Relaxed structures from a DFT study of interstitial Cr in Ga2O3 (C2/m)

They can include metastable forms and reference structures, such as a clean host or a free molecule. Learned potentials proposed many of the starting structures, and made any amorphous part.

A periodic cell (CrGa64O96, charge +1, atomic moments summing to 4.1 μB), relaxed in r2SCAN:
161
Lattice="0 -12.1589 0 10.8679 0 5.6456 -2.7772 -6.0795 11.2817" pbc="T T T"
Ga 0.353 -12.118 1.445
O -0.293 -7.575 1.381
O -0.286 -4.545 1.382
Ga 0.714 -9.08 1.672
Ga 0.711 -6.063 1.663
Ga 0.717 -3.031 1.669
O 3.652 -10.71 2.191
O 3.558 -7.613 2.204
O 3.576 -4.559 2.19
O 3.981 -1.559 2.192
Cr 2.478 -12.629 2.626
O 0.806 -12.079 3.369
O 1.173 -9.115 3.441
O 1.19 -6.067 3.435
O 1.16 -3.013 3.453
Ga 4.086 -10.641 4.008
Ga 4.036 -7.6 3.977
Ga 4.024 -4.584 3.966
Ga 4.196 -1.557 4.133
O 5.11 -12.141 4.323
O 5.046 -9.11 4.261
O 5.037 -6.088 4.255
O 5.084 -3.116 4.308
Ga 6.997 -12.149 4.599
Ga 0.737 -10.588 4.63
Ga 6.949 -9.089 4.595
Ga 0.811 -7.582 4.591
Ga 6.951 -6.082 4.596
Ga 0.807 -4.561 4.601
Ga 6.982 -3.079 4.594
Ga 0.723 -13.702 4.657
O 2.679 -10.661 5.249
O 2.703 -13.68 5.304
O 8.843 -12.154 5.301
O 8.814 -9.082 5.29
O 2.698 -7.602 5.277
O 8.845 -6.078 5.294
O 2.697 -4.552 5.278
O 8.826 -3.059 5.292
O 0.628 -12.162 5.979
O 6.759 -10.623 6.001
O 0.636 -9.113 6
O 6.767 -7.583 5.987
O 0.643 -6.074 5.994
O 6.784 -4.579 5.994
O 0.63 -3.037 6.009
O 6.756 -1.525 6.002
Ga 2.526 -12.162 6.682
Ga 8.578 -10.58 6.7
Ga 2.53 -9.119 6.668
Ga 8.662 -7.577 6.686
Ga 2.536 -6.078 6.665
Ga 8.671 -4.57 6.692
Ga 2.526 -3.042 6.691
Ga 8.585 -1.55 6.7
O -1.684 -13.674 7.035
O 4.433 -12.16 7.024
O -1.679 -10.63 7.042
O 10.47 -10.504 6.963
O 4.434 -9.115 7.001
O -1.683 -7.587 7.031
O 4.436 -6.075 7.013
O -1.681 -4.563 7.031
O 4.437 -3.038 7.022
O 10.475 -1.592 6.977
Ga -0.701 -15.197 7.326
Ga 5.431 -13.679 7.326
Ga -0.692 -12.154 7.318
Ga 5.423 -10.635 7.311
Ga -0.691 -9.105 7.324
Ga 5.44 -7.595 7.297
Ga -0.674 -6.074 7.321
Ga 5.449 -4.559 7.295
O 2.157 -13.678 7.849
O 8.337 -12.143 7.842
O 2.163 -10.639 7.825
O 2.158 -7.597 7.818
O 2.158 -4.564 7.828
O 8.243 -9.069 7.855
O 8.304 -6.073 7.853
O 8.251 -3.066 7.852
O -0.209 -15.204 9.094
O 5.939 -13.676 9.084
O -0.195 -12.159 9.084
O 5.928 -10.64 9.075
O -0.207 -9.106 9.096
O 5.907 -7.598 9.071
O -0.216 -6.074 9.104
O 5.909 -4.561 9.073
Ga 2.652 -13.677 9.616
Ga 8.769 -12.143 9.627
Ga 2.661 -10.649 9.594
Ga 8.737 -9.082 9.617
Ga 2.679 -7.607 9.565
Ga 8.787 -6.073 9.622
Ga 2.688 -4.55 9.573
Ga 8.747 -3.054 9.614
O 3.657 -15.19 9.903
O 9.719 -13.691 9.928
O 3.656 -12.162 9.898
O 9.709 -10.596 9.948
O 3.654 -9.128 9.874
O 9.778 -7.592 9.91
O 3.647 -6.081 9.905
O 9.775 -4.551 9.911
Ga -0.593 -16.714 10.244
Ga 5.569 -15.198 10.235
Ga -0.565 -13.677 10.238
Ga 5.568 -12.159 10.24
Ga -0.564 -10.638 10.235
Ga 5.559 -9.12 10.236
Ga 5.568 -6.082 10.236
Ga -0.59 -7.593 10.253
O 1.342 -16.721 10.896
O 7.446 -15.198 10.941
O 1.322 -13.691 10.933
O 7.448 -12.159 10.943
O 1.329 -10.639 10.912
O 7.436 -9.109 10.944
O 1.351 -7.573 10.899
O 7.455 -6.078 10.926
O 5.391 -13.678 11.636
O -0.728 -12.155 11.636
O 5.409 -10.652 11.624
O 5.403 -7.607 11.621
O 5.418 -4.541 11.617
O -0.723 -15.229 11.655
O -0.698 -9.083 11.666
O -0.819 -6.099 11.679
Ga 1.443 -6.047 12.127
Ga 1.165 -15.195 12.329
Ga 7.275 -13.676 12.336
Ga 1.153 -12.173 12.327
Ga 7.285 -10.638 12.335
Ga 1.23 -9.167 12.283
Ga 7.281 -7.599 12.322
Ga 7.29 -4.556 12.317
O 3.132 -9.157 12.609
O 3.224 -6.055 12.643
O 3.071 -15.207 12.664
O 3.056 -12.165 12.65
Ga 4.058 -13.675 12.939
Ga 4.097 -10.675 12.943
Ga 4.153 -16.67 12.969
Ga 4.109 -7.637 12.961
O 6.916 -15.201 13.492
O 6.925 -12.157 13.497
O 6.912 -9.116 13.493
O 6.885 -6.077 13.469
O 4.577 -16.694 14.744
O 4.536 -13.668 14.709
O 4.563 -10.664 14.713
O 4.537 -7.617 14.74
Ga 7.363 -6.08 15.231
Ga 7.376 -15.196 15.27
Ga 7.402 -12.161 15.269
Ga 7.387 -9.124 15.267
O 8.369 -16.726 15.558
O 8.396 -13.686 15.562
O 8.398 -10.636 15.566
O 8.371 -7.593 15.554

A periodic cell (CrGa64O96, charge +3, atomic moments summing to 2.7 μB), relaxed in r2SCAN:
161
Lattice="0 -12.1589 0 10.8679 0 5.6456 -2.7772 -6.0795 11.2817" pbc="T T T"
O -0.277 -10.529 1.307
O -0.28 -7.7 1.304
O -0.275 -4.61 1.373
O -0.278 -1.461 1.374
Ga 0.762 -12.093 1.66
Ga 0.764 -6.14 1.657
Ga 0.676 -3.034 1.651
O 3.473 -10.656 2.16
O 3.474 -7.577 2.158
O 3.56 -4.568 2.223
O 3.559 -1.509 2.225
Ga -0.307 -9.112 2.573
O 1.164 -3.036 3.415
O 1.131 -12.095 3.454
O 1.13 -6.137 3.452
O 1.181 -9.114 3.579
Ga 3.892 -10.697 3.925
Ga 3.892 -7.54 3.924
Ga 4.07 -4.563 3.984
Ga 4.071 -1.518 3.985
O 5.056 -12.11 4.241
O 4.816 -9.118 4.176
O 5.058 -6.127 4.238
O 5.067 -3.04 4.277
Ga 0.834 -13.677 4.573
Ga 6.941 -12.189 4.609
Ga 6.941 -6.038 4.611
Ga 0.834 -4.554 4.572
Ga 6.965 -3.037 4.608
Ga 0.831 -10.647 4.734
Ga 0.83 -7.581 4.736
Ga 6.495 -9.115 4.812
O 2.718 -13.655 5.275
O 8.823 -12.094 5.258
O 2.704 -10.65 5.341
O 8.984 -9.117 5.341
O 2.705 -7.578 5.34
O 8.822 -6.137 5.259
O 2.718 -4.575 5.273
O 8.841 -3.035 5.316
O 0.636 -12.146 6.004
O 6.736 -10.589 6.026
O 6.735 -7.64 6.025
O 0.637 -6.081 6.004
O 6.803 -4.576 6.006
O 0.666 -3.035 5.956
O 6.802 -1.493 6.005
O 0.635 -9.114 6.084
Ga 2.549 -12.167 6.709
Ga 8.61 -10.709 6.654
Ga 2.543 -9.112 6.742
Ga 8.607 -7.521 6.653
Ga 2.55 -6.056 6.709
Ga 8.694 -4.543 6.705
Ga 2.542 -3.032 6.678
Ga 8.691 -1.528 6.703
O -1.67 -13.668 6.99
O 4.467 -12.166 7.021
O -1.714 -10.629 6.962
O 4.478 -9.113 6.984
O -1.71 -7.601 6.966
O 4.468 -6.056 7.017
O -1.667 -4.563 6.991
O 4.465 -3.031 7.011
Ga -0.68 -15.194 7.263
Ga 5.465 -13.682 7.322
Ga -0.706 -12.141 7.298
Ga -0.703 -6.09 7.299
Ga 5.464 -4.54 7.322
Ga 5.39 -10.649 7.399
Ga -0.731 -9.117 7.355
Ga 5.389 -7.574 7.398
O 2.203 -13.674 7.84
O 8.302 -12.147 7.846
O 8.302 -6.084 7.845
O 2.204 -4.548 7.84
O 2.212 -10.642 7.864
O 8.512 -9.115 7.871
O 2.214 -7.582 7.864
O 8.325 -3.036 7.853
O -0.064 -15.192 8.974
O -0.191 -12.115 9.05
O 5.946 -13.658 9.09
O 5.986 -10.59 9.125
O -0.228 -9.114 9.104
O 5.978 -7.631 9.125
O -0.188 -6.112 9.052
O 5.945 -4.568 9.091
Ga 2.685 -13.674 9.61
Ga 8.789 -12.146 9.623
Ga 2.626 -10.642 9.645
Ga 2.627 -7.58 9.647
Ga 8.789 -6.092 9.622
Ga 2.681 -4.544 9.611
Ga 8.811 -3.039 9.62
O 9.754 -10.53 9.774
Ga 8.502 -9.123 9.764
O 9.753 -7.708 9.774
O -2.415 -16.641 9.934
O 3.679 -15.19 9.92
O -2.416 -13.748 9.935
O 9.784 -13.656 9.898
O 3.668 -12.141 9.916
O 3.628 -9.111 9.902
O 3.663 -6.079 9.917
O 9.784 -4.58 9.899
Ga -0.467 -16.708 10.124
Ga -0.467 -13.677 10.126
Ga 5.581 -15.193 10.228
Ga 5.565 -12.151 10.258
Ga -0.584 -10.633 10.258
Ga 5.472 -9.112 10.327
Ga -0.583 -7.595 10.26
Ga 5.56 -6.074 10.259
O 1.348 -16.731 10.919
O 7.463 -15.195 10.904
O 1.349 -13.654 10.917
O 7.457 -12.131 10.935
O 7.458 -6.102 10.935
O 1.31 -10.628 10.95
O 1.31 -7.602 10.952
O 7.32 -9.112 11.071
Cr -2.657 -15.195 11.159
O -0.759 -15.194 11.453
O 5.389 -13.678 11.649
O -0.737 -12.149 11.608
O -0.756 -9.116 11.644
O -0.738 -6.084 11.611
O 5.389 -4.552 11.648
O 5.362 -10.663 11.675
O 5.36 -7.566 11.678
Ga 1.02 -15.197 12.315
Ga 7.32 -13.652 12.271
Ga 1.13 -12.147 12.305
Ga 1.125 -6.086 12.309
Ga 7.325 -4.577 12.267
Ga 7.222 -10.653 12.436
Ga 1.121 -9.117 12.355
Ga 7.226 -7.574 12.431
O 2.972 -15.197 12.678
O 3.034 -12.164 12.714
O 3.041 -9.116 12.671
O 3.029 -6.069 12.715
Ga 3.989 -16.702 12.877
Ga 3.989 -13.693 12.88
Ga 4.023 -10.636 12.969
Ga 4.019 -7.595 12.97
O 6.998 -15.195 13.38
O 6.916 -12.212 13.526
O 6.919 -6.016 13.524
O 6.873 -9.113 13.552
O 4.575 -16.545 14.724
O 4.576 -13.853 14.727
O 4.537 -10.649 14.731
O 4.535 -7.582 14.732
Ga 5.981 -15.202 14.794
Ga 7.469 -12.233 15.283
Ga 7.404 -9.114 15.302
Ga 7.471 -5.998 15.281
O 8.381 -10.655 15.541
O 8.381 -7.575 15.543

A periodic cell (CrGa32O48, charge +3, atomic moments summing to 2.7 μB), relaxed in r2SCAN:
81
Lattice="7.5168 1.5199 -5.6385 -6.1282 7.5993 -0.0024 4.7396 7.5993 5.6432" pbc="T T T"
Ga 5.402 3.041 -4.599
Ga 5.296 6.059 -4.476
O 7.29 2.973 -4.21
O 1.126 7.452 -4.242
Ga 8.267 4.525 -3.965
Ga 2.159 9.031 -3.947
O 4.979 1.512 -3.43
O 4.977 4.509 -3.434
O 4.951 7.596 -3.373
Cr 0.956 6.061 -2.883
O 2.57 3.05 -2.174
O 8.796 7.552 -2.167
O 2.565 9.05 -2.17
O 2.668 12.176 -2.183
O 2.635 6.067 -2.115
Ga 5.478 4.511 -1.677
Ga -0.636 9.065 -1.67
Ga -1.049 6.019 -1.557
Ga 5.47 7.607 -1.629
Ga 5.503 10.66 -1.633
O 0.327 4.68 -1.516
O 0.296 7.421 -1.523
O 6.427 6.058 -1.368
O 6.487 9.129 -1.379
O 0.346 10.588 -1.346
O 6.38 12.308 -1.323
Ga 8.376 9.128 -1.054
Ga 2.254 10.604 -1.07
Ga 2.254 1.492 -1.043
Ga 2.325 4.538 -0.951
Ga 8.274 6.063 -1.024
Ga 2.308 7.585 -0.938
O -1.901 3.037 -0.351
O 4.185 4.527 -0.354
O -1.976 9.059 -0.356
O 4.18 7.612 -0.292
O 10.262 9.098 -0.334
O 4.14 10.623 -0.343
O 4.237 13.653 -0.281
O -2.112 6.064 -0.178
Ga 6.392 13.615 0.216
O 8.218 13.62 0.217
O 2.06 3 0.325
O -4.091 7.556 0.345
O 8.233 10.673 0.319
O 2.061 12.166 0.345
O 2.074 6.088 0.385
O 8.182 7.552 0.363
O 2.091 9.099 0.368
Ga 3.994 6.093 0.999
Ga -2.13 10.574 0.966
Ga 3.87 12.043 1.021
Ga 3.869 15.26 1.022
Ga -2.189 7.593 1.143
Ga 4.002 9.095 1.096
O -0.26 4.527 1.371
O 5.859 6.076 1.444
O -0.254 7.568 1.353
O 5.919 9.182 1.395
O -0.265 10.63 1.444
O 5.871 12.238 1.422
Ga 0.733 9.094 1.647
Ga 0.738 6.045 1.691
Ga 6.834 7.62 1.677
Ga 6.971 10.694 1.681
Ga 0.726 12.154 1.661
O 3.469 4.529 2.002
O 3.644 7.561 2.235
O -2.521 9.139 2.236
O 3.615 10.611 2.233
O 3.719 13.65 2.218
O 1.22 9.112 3.418
O 1.376 12.208 3.389
O 1.263 15.152 3.44
Ga -2.42 12.117 3.712
Ga 4.079 7.552 4.002
Ga 4.171 10.616 3.985
O 5.098 9.06 4.269
O -1.16 13.498 4.332
Ga 1.035 10.642 4.516
Ga 0.835 13.675 4.58

A periodic cell (CrGa32O48, charge +5, atomic moments summing to 0.9 μB), relaxed in r2SCAN:
81
Lattice="7.5168 1.5199 -5.6385 -6.1282 7.5993 -0.0024 4.7396 7.5993 5.6432" pbc="T T T"
O 3.449 6.018 -5.292
Ga 5.294 2.953 -4.63
Ga 5.307 6.103 -4.617
O 7.327 3.192 -4.383
O 1.188 7.73 -4.28
Ga 2.079 6.169 -3.972
Ga 2.262 9.231 -3.972
O 5.012 1.519 -3.432
O 5.231 4.532 -3.414
O 4.998 7.554 -3.445
Ga 7.28 4.545 -3.04
O 2.722 3.079 -2.204
O 2.662 6.105 -2.239
O 8.713 7.535 -2.176
O 2.601 9.181 -2.175
O 2.661 12.152 -2.048
Ga 5.511 7.556 -1.674
Ga -0.57 9.111 -1.676
Ga 5.317 10.535 -1.716
Ga -0.637 6.062 -1.629
Ga 5.248 4.513 -1.519
O 6.479 5.942 -1.517
O 0.382 10.729 -1.528
O 6.224 12.133 -1.525
O 0.373 7.57 -1.353
O 6.475 9.115 -1.392
O 0.322 4.398 -1.261
Ga 2.46 1.433 -1.16
Ga 2.327 4.642 -1.125
Ga 2.278 7.628 -1.051
Ga 8.374 9.061 -1.051
Ga 8.412 6.071 -0.898
Ga 2.295 10.627 -0.889
Ga 7.872 12.122 -0.825
O -1.989 5.983 -0.366
O 4.163 7.562 -0.354
O -1.917 9.107 -0.365
O 10.263 9.156 -0.378
O -1.733 2.985 -0.325
O 4.16 10.593 -0.284
O 4.15 13.706 -0.266
Cr 0.231 3.008 -0.201
O 4.027 4.492 -0.238
O 1.929 2.917 0.243
O 2.064 6.054 0.303
O -4.001 7.568 0.295
O 8.226 7.592 0.369
O 2.076 9.108 0.395
O 8.175 10.658 0.364
O 2.087 12.135 0.476
Ga -2.125 7.552 1.025
Ga 4.026 9.071 1.033
Ga 3.925 6.101 1.104
Ga -2.236 10.6 1.147
Ga 4.033 12.16 1.05
Ga 4.013 15.187 1.096
O -0.179 4.375 1.268
O 5.848 6.036 1.338
O -0.311 10.579 1.331
O 5.945 12.185 1.316
O -0.242 7.475 1.42
O 5.902 9.074 1.444
Ga 6.877 7.539 1.643
Ga 0.664 9.04 1.61
Ga 0.818 5.956 1.677
Ga 6.814 10.623 1.722
Ga 0.65 12.104 1.651
O -2.625 9.039 2.148
O 3.481 4.567 2.183
O 3.782 10.619 2.201
O 3.601 7.626 2.253
O 3.715 13.639 2.252
O 1.237 9.247 3.441
O 1.275 15.091 3.397
Ga 2.61 10.581 3.5
O 1.246 11.942 3.466
Ga -2.209 12.208 3.941
Ga 4.142 7.615 4.006
O -1.036 13.633 4.208
O 5.177 9.182 4.374
Ga 0.845 13.652 4.607

A periodic cell (CrGa32O48, charge +3, atomic moments summing to 2.7 μB), relaxed in r2SCAN:
81
Lattice="7.5168 1.5199 -5.6385 -6.1282 7.5993 -0.0024 4.7396 7.5993 5.6432" pbc="T T T"
O 3.435 6.044 -5.272
Ga 5.328 3.014 -4.531
Ga 5.347 6.083 -4.519
O 7.4 3.192 -4.305
O 1.15 7.668 -4.271
Ga 2.176 9.168 -3.966
Ga 2.083 6.132 -3.945
Ga 8.635 4.562 -3.653
O 5.031 1.524 -3.406
O 5.013 4.551 -3.43
O 5.02 7.578 -3.403
O 2.704 3.01 -2.191
O 2.659 6.111 -2.222
O 8.722 7.59 -2.173
O 2.601 9.157 -2.177
O 2.745 12.163 -1.933
Ga 5.305 10.58 -1.714
Ga 5.488 4.551 -1.647
Ga -0.592 6.004 -1.617
Ga 5.506 7.609 -1.625
Ga -0.614 9.091 -1.637
O 6.239 12.158 -1.501
O 0.419 4.479 -1.381
O 6.486 6.071 -1.363
O 6.481 9.173 -1.413
O 0.357 10.635 -1.361
O 0.354 7.564 -1.339
Ga 2.34 1.423 -1.133
Ga 2.331 4.598 -1.12
Ga 2.262 7.607 -1.045
Ga 8.381 9.099 -1.001
Ga 8.347 6.116 -0.904
Ga 2.224 10.6 -0.895
Ga 7.885 12.132 -0.769
O -1.856 3.015 -0.305
O 4.144 4.532 -0.341
O -1.972 5.97 -0.328
O 4.149 7.591 -0.337
O -1.977 9.085 -0.345
O 10.27 9.183 -0.336
O 4.127 10.588 -0.296
O 4.121 13.734 -0.278
Cr 0.073 3.01 -0.235
O 2.002 3.015 0.318
O 2.081 6.092 0.339
O -4.029 7.533 0.336
O 8.206 7.619 0.4
O 2.063 9.09 0.41
O 8.159 10.64 0.387
O 2.064 12.153 0.465
Ga -2.176 7.56 1.043
Ga 4.005 9.06 1.043
Ga -2.142 10.615 0.989
Ga 4.007 12.174 1.04
Ga 3.917 6.078 1.066
Ga 3.982 15.195 1.11
O -0.117 4.398 1.326
O 5.931 12.168 1.299
O 5.821 6.039 1.423
O -0.283 7.537 1.429
O 5.891 9.067 1.393
O -0.292 10.591 1.404
Ga 0.684 9.056 1.647
Ga 0.774 6.034 1.671
Ga 6.856 7.545 1.683
Ga 0.665 12.128 1.669
Ga 6.795 10.607 1.753
O -2.684 9.119 2.148
O 3.422 4.508 2.159
O 3.727 10.621 2.159
O 3.593 7.596 2.254
O 3.671 13.647 2.253
O 1.279 15.078 3.427
O 1.251 9.257 3.46
Ga 2.62 10.61 3.509
O 1.247 11.961 3.474
Ga -2.219 12.213 3.928
Ga 4.143 7.614 4.017
O -1.043 13.616 4.218
O 5.164 9.123 4.284
Ga 0.859 13.638 4.64

A periodic cell (CrGa32O48, charge +4, net moment 2 μB), relaxed in HSE06:
81
Lattice="7.5168 1.5199 -5.6385 -6.1282 7.5993 -0.0024 4.7396 7.5993 5.6432" pbc="T T T"
O 3.441 6.017 -5.277
Ga 5.295 2.947 -4.643
Ga 5.308 6.11 -4.626
O 7.334 3.178 -4.373
O 1.197 7.7 -4.273
Ga 2.249 9.214 -3.969
Ga 2.084 6.145 -3.936
O 5.051 1.507 -3.449
O 5.248 4.528 -3.43
O 5.024 7.552 -3.446
Ga 7.286 4.537 -3.06
O 2.78 3.067 -2.26
O 2.65 6.065 -2.206
O 8.686 7.529 -2.177
O 2.573 9.161 -2.173
O 2.625 12.147 -2.035
Ga 5.511 7.556 -1.674
Ga -0.571 9.089 -1.684
Ga 5.34 10.544 -1.71
Ga -0.601 6.012 -1.618
Ga 5.245 4.51 -1.544
O 6.467 5.944 -1.513
O 0.361 10.715 -1.532
O 6.234 12.139 -1.48
O 0.37 7.551 -1.363
O 6.478 9.112 -1.399
O 0.372 4.428 -1.247
Ga 2.453 1.496 -1.132
Ga 2.312 4.568 -1.07
Ga 8.372 9.051 -1.054
Ga 2.272 7.597 -1.043
Ga 8.399 6.067 -0.894
Ga 2.282 10.613 -0.895
Ga 7.889 12.133 -0.814
O -1.784 2.994 -0.35
O -1.993 5.98 -0.379
O 4.167 7.582 -0.363
O -1.901 9.076 -0.376
O 10.259 9.153 -0.397
O 4.151 10.597 -0.306
O 4.143 13.703 -0.276
Cr 0.174 2.977 -0.197
O 4.068 4.542 -0.24
O 2.03 2.984 0.172
O -3.996 7.562 0.325
O 2.087 6.087 0.35
O 8.223 7.586 0.379
O 2.06 9.113 0.391
O 8.174 10.655 0.352
O 2.073 12.133 0.475
Ga -2.123 7.562 1.025
Ga 4.025 9.073 1.023
Ga 3.933 6.103 1.104
Ga -2.3 10.611 1.125
Ga 4.027 12.159 1.055
Ga 4.022 15.17 1.103
O -0.192 4.371 1.271
O -0.337 10.584 1.337
O 5.938 12.178 1.325
O 5.858 6.053 1.362
O -0.239 7.48 1.416
O 5.905 9.083 1.411
Ga 0.643 9.054 1.599
Ga 0.627 12.102 1.639
Ga 0.808 5.957 1.67
Ga 6.875 7.557 1.66
Ga 6.814 10.621 1.716
O 3.516 4.575 2.202
O -2.587 9.045 2.159
O 3.75 10.615 2.175
O 3.638 7.634 2.251
O 3.722 13.633 2.258
O 1.23 9.254 3.421
O 1.236 15.135 3.418
Ga 2.594 10.598 3.48
O 1.229 11.95 3.453
Ga 4.153 7.628 4.003
Ga -2.182 12.214 3.955
O -1.036 13.648 4.229
O 5.164 9.178 4.387
Ga 0.848 13.689 4.618

A periodic cell (CrGa32O48, charge +3, net moment 3 μB), relaxed in HSE06:
81
Lattice="7.5168 1.5199 -5.6385 -6.1282 7.5993 -0.0024 4.7396 7.5993 5.6432" pbc="T T T"
O 3.369 6.081 -5.292
Ga 5.297 3.081 -4.733
Ga 5.263 6.072 -4.595
O 7.168 3.044 -4.28
O 1.039 7.612 -4.281
Ga 8.125 4.588 -4.001
Ga 2.007 6.073 -4.013
Ga 2.028 9.131 -3.989
O 4.794 1.515 -3.697
O 4.939 4.527 -3.455
O 4.876 7.568 -3.418
O 8.568 7.632 -2.251
O 2.649 3.043 -2.157
O 2.471 6.108 -2.232
O 2.481 9.131 -2.2
O 2.461 12.155 -2.226
Ga -1.088 9.119 -1.986
Ga 5.347 4.516 -1.668
Ga -0.772 6.123 -1.663
Ga 5.445 7.555 -1.696
Ga 5.464 10.671 -1.749
O 0.274 4.618 -1.422
O 6.362 6.017 -1.366
O 6.363 12.206 -1.391
O 0.114 7.759 -1.321
O 6.33 9.117 -1.307
O 0.113 10.491 -1.324
Ga 2.171 4.596 -1.052
Ga 8.27 6.09 -1.105
Ga 2.17 7.599 -1.114
Ga 2.189 10.668 -1.1
Ga 2.141 1.542 -0.996
Ga 8.253 9.104 -1.038
O 10.194 9.125 -0.458
O 4.02 4.63 -0.351
O -2.091 6.063 -0.352
O 4.089 7.641 -0.368
O 4.101 10.633 -0.379
O 4.051 13.662 -0.399
O -1.996 9.142 -0.34
Cr -0.077 9.148 0.238
O 1.978 6.192 0.332
O 8.138 7.547 0.292
O -4.14 7.629 0.349
O 1.847 9.146 0.324
O 8.134 10.688 0.31
O 1.991 12.094 0.35
O 1.978 3.071 0.352
Ga 4.368 9.146 0.768
Ga 3.913 15.161 0.914
Ga 3.884 6.112 0.997
Ga 3.876 12.187 1.009
Ga -2.33 7.558 1.118
Ga -2.343 10.736 1.13
O -0.346 4.597 1.338
O -0.434 10.642 1.341
O 5.786 6.133 1.415
O -0.425 7.669 1.361
O 5.778 12.11 1.411
O 6.014 9.121 1.478
Ga 0.592 6.158 1.612
Ga 0.591 12.137 1.627
Ga 6.942 7.544 1.706
Ga 6.939 10.697 1.711
Ga 2.139 9.149 2.141
O 3.479 4.676 2.215
O 3.498 7.8 2.177
O -2.685 9.148 2.188
O 3.494 10.498 2.195
O 3.556 13.689 2.184
O 1.122 12.156 3.39
O 1.035 9.137 3.487
O 1.277 15.242 3.476
Ga 4.077 7.63 3.983
Ga 4.06 10.695 4.007
Ga -2.112 12.21 3.961
O 5.03 9.163 4.244
O -1.09 13.717 4.223
Ga 0.734 10.694 4.603
Ga 0.817 13.673 4.574
O 2.679 10.662 5.237

A periodic cell (CrGa32O48, charge +2, net moment 4 μB), relaxed in HSE06:
81
Lattice="7.5168 1.5199 -5.6385 -6.1282 7.5993 -0.0024 4.7396 7.5993 5.6432" pbc="T T T"
O 3.434 6.165 -5.262
Ga 5.216 3.075 -4.605
Ga 5.282 6.145 -4.576
O 7.091 3.073 -4.341
O 0.969 7.455 -4.346
Ga 1.732 9.046 -4.181
Ga 2.08 6.031 -3.993
O 4.947 1.501 -3.469
O 4.897 4.622 -3.459
O 4.977 7.753 -3.405
Cr 3.635 10.132 -2.879
O 2.177 9.065 -2.294
O 2.555 11.942 -2.29
O 2.567 3.038 -2.163
O 2.513 6.07 -2.219
O 8.727 7.542 -2.2
Ga 5.352 4.594 -1.697
Ga -0.735 6.042 -1.698
Ga -0.764 9.085 -1.696
Ga 5.488 7.604 -1.641
Ga 5.752 10.7 -1.46
O 0.267 4.543 -1.379
O 6.443 6.051 -1.419
O 0.215 7.567 -1.365
O 0.147 10.648 -1.397
O 6.527 9.082 -1.325
O 6.526 12.296 -1.307
Ga 8.338 6.042 -1.066
Ga 2.13 7.549 -1.051
Ga 2.163 1.549 -0.982
Ga 2.174 4.562 -1.042
Ga 8.404 9.089 -1.049
Ga 1.942 10.637 -0.902
O 4.135 10.567 -0.503
O 4.075 4.59 -0.354
O 4.074 7.621 -0.42
O 10.22 9.105 -0.374
O 4.061 13.603 -0.407
O -2.051 6.122 -0.348
O -2.042 9.115 -0.319
O 2.041 6.073 0.338
O 2.024 9.133 0.316
O 2.026 12.143 0.312
O 2.037 3.042 0.408
O 8.15 7.564 0.364
O 8.143 10.654 0.365
O -4.14 7.728 0.553
Ga -2.009 7.599 0.943
Ga 3.937 6.103 1.03
Ga 3.955 9.112 0.979
Ga -2.112 10.723 1.01
Ga 3.937 12.141 1.014
Ga 3.827 15.142 1.04
O -0.205 10.688 1.331
O -0.33 4.605 1.392
O 5.847 6.115 1.366
O -0.184 7.605 1.377
O 5.846 9.121 1.38
O 5.831 12.114 1.357
Ga 0.589 3.053 1.584
Ga 0.755 6.067 1.673
Ga 6.837 7.619 1.706
Ga 0.738 9.155 1.689
Ga 6.842 10.623 1.712
Ga 0.723 12.219 1.679
O 3.565 10.623 2.135
O 3.62 4.587 2.202
O 3.552 7.621 2.157
O 3.507 13.62 2.185
O -2.177 9.227 2.274
O 1.213 12.219 3.434
O 1.163 9.14 3.458
O 1.147 15.233 3.502
Ga 4.015 7.63 3.927
Ga 4.011 10.638 3.928
Ga -2.083 12.215 3.977
O 5.009 9.135 4.256
O -1.099 13.737 4.284
Ga 0.892 10.701 4.587
Ga 0.802 13.696 4.599
O 2.698 10.686 5.266

A periodic cell (CrGa32O48, charge +1, net moment 5 μB), relaxed in HSE06:
81
Lattice="7.5168 1.5199 -5.6385 -6.1282 7.5993 -0.0024 4.7396 7.5993 5.6432" pbc="T T T"
O 3.44 6.129 -5.272
Ga 5.247 3.053 -4.604
Ga 5.307 6.107 -4.596
O 7.131 3.056 -4.345
O 1.018 7.495 -4.347
Ga 1.863 9.061 -4.166
Ga 8.149 4.55 -4.018
Ga 2.095 6.044 -3.992
O 4.958 1.496 -3.469
O 4.918 4.591 -3.461
O 5.008 7.652 -3.447
Cr 3.682 10.093 -2.745
O 2.574 3.039 -2.175
O 2.52 6.076 -2.212
O 8.712 7.567 -2.213
O 2.154 9.071 -2.244
O 2.454 12.08 -2.215
Ga 5.355 4.607 -1.694
Ga -0.731 6.042 -1.695
Ga 5.441 7.625 -1.662
Ga -0.753 9.086 -1.695
Ga 5.735 10.699 -1.453
O 0.28 4.544 -1.383
O 6.401 6.086 -1.389
O 0.216 7.564 -1.362
O 0.138 10.656 -1.381
O 6.513 9.08 -1.317
O 6.514 12.294 -1.304
Ga 8.315 6.065 -1.07
Ga 8.398 9.096 -1.055
Ga 2.183 1.523 -1.028
Ga 2.178 4.559 -1.041
Ga 2.122 7.558 -1.036
Ga 1.941 10.67 -0.894
O 4.066 4.594 -0.356
O -2.039 6.094 -0.365
O 4.055 7.64 -0.406
O 10.222 9.114 -0.383
O 4.154 10.626 -0.392
O 4.066 13.631 -0.396
O -2.045 9.11 -0.335
O 2.03 6.078 0.343
O -4.135 7.612 0.343
O 2.008 9.152 0.342
O 2.019 12.161 0.348
O 2.044 3.024 0.393
O 8.165 7.574 0.351
O 8.154 10.646 0.364
Ga 3.924 6.106 1.032
Ga -2.087 7.584 0.96
Ga 3.936 9.133 1.006
Ga -2.136 10.707 1.009
Ga 3.941 12.144 1.022
Ga 3.864 15.15 1.033
O -0.227 10.698 1.329
O -0.304 4.571 1.365
O 5.832 6.117 1.363
O -0.226 7.596 1.363
O 5.841 9.129 1.377
O 5.843 12.128 1.377
Ga 0.721 6.063 1.663
Ga 6.835 7.621 1.665
Ga 0.689 9.148 1.684
Ga 6.846 10.628 1.702
Ga 0.708 12.221 1.686
O 3.596 4.583 2.196
O 3.548 7.625 2.163
O 3.558 10.635 2.172
O 3.541 13.634 2.182
O -2.165 9.223 2.264
O 1.206 12.215 3.435
O 1.18 15.223 3.434
O 1.132 9.145 3.453
Ga 4.025 7.623 3.929
Ga 4.027 10.635 3.946
Ga -2.1 12.207 3.969
O 5.023 9.129 4.239
O -1.104 13.719 4.24
Ga 0.884 10.702 4.594
Ga 0.803 13.71 4.588
O 2.704 10.663 5.265
